Computed properties of BaMn2N3 (Cmcm)

The starting structure is a calculated one from the Alexandria database (agm005880264).

Method
The geometry is from r2SCAN (VASP, 520 eV cutoff) under symmetry constraints. Values from PBEsol (VASP) and the machine-learned potential PET-OMat-S follow a separate relaxation.

Computing times, on virtual CPUs of a shared Intel Xeon server
Method | k-points | One run
r2SCAN (VASP) | 5×5×7 | not given
r2SCAN (GPAW) | 5×5×7 | 26 min on 8 CPUs
PBEsol (VASP) | 5×5×7 | not given
LAK (VASP) | 5×5×7 | not given
TM (VASP) | 5×5×7 | not given
PET-OMat-S | n/a | under 1 s on 1 CPU
PBEsol+DMFT (w2dynamics) | 8×6×6 | not given
One run is the wall time to compute the 12-atom cell from scratch, at fixed geometry with those k-points, plus any analysis of its bands, orbitals and charges, which differs between methods. DMFT's k-points and times are for primitive cells, which can have fewer atoms, and one run covers its bands and all the iterations of its loop.

The properties listed below are for a state with no moment on Mn. The formation energy's elemental references include antiferromagnetic fcc Mn. The density of states is a broadened average over interpolated bands, and can be 20% or more from the value at the Fermi level itself. The k-mesh alone can make changes of about 3% in the density of states, so its trend here is hardly resolved.

Structure
The crystal is orthorhombic (Cmcm). Its primitive cell in extended XYZ format, in Å:
12
Lattice="3.8464 -4.9787 0 3.8464 4.9787 0 0 0 4.7151" pbc="T T T"
N 3.846 0.811 3.536
N 3.846 -0.811 1.179
N 1.695 -0.933 3.536
N 5.998 0.933 1.179
N 1.695 0.933 1.179
N 5.998 -0.933 3.536
Mn 2.61 0 2.358
Mn 5.083 0 2.358
Mn 5.083 0 0
Mn 2.61 0 0
Ba 3.846 -3.104 3.536
Ba 3.846 3.104 1.179

Stability
At 0 K, PET-OMat-S finds almost no stiffness against one strain.

Properties
Formation energy (eV/atom): r2SCAN gives −0.574, PBEsol gives −0.696, PET-OMat-S gives −0.620
Volume per atom (Å³): r2SCAN gives 15.05, PBEsol gives 14.59, PET-OMat-S gives 15.38
Density of states within 0.4 eV of E_F (states/eV per atom): r2SCAN gives 0.53, PBEsol gives 0.59

It has no band gap in r2SCAN, and the states at the Fermi level are mainly Mn d. In GPAW, r2SCAN gives a formation energy of −0.504 eV/atom. Dynamical mean-field theory (PBEsol+DMFT in w2dynamics; U = 6.8 eV and J = 0.76 eV on Mn d; a static U of 6 eV on N p) describes the paramagnet at 600 K. Such results depend on U and J, and some true Mott insulators stay metals. The paramagnet is a Fermi liquid. It has a mass enhancement of 1.6 and no large unscreened d moment.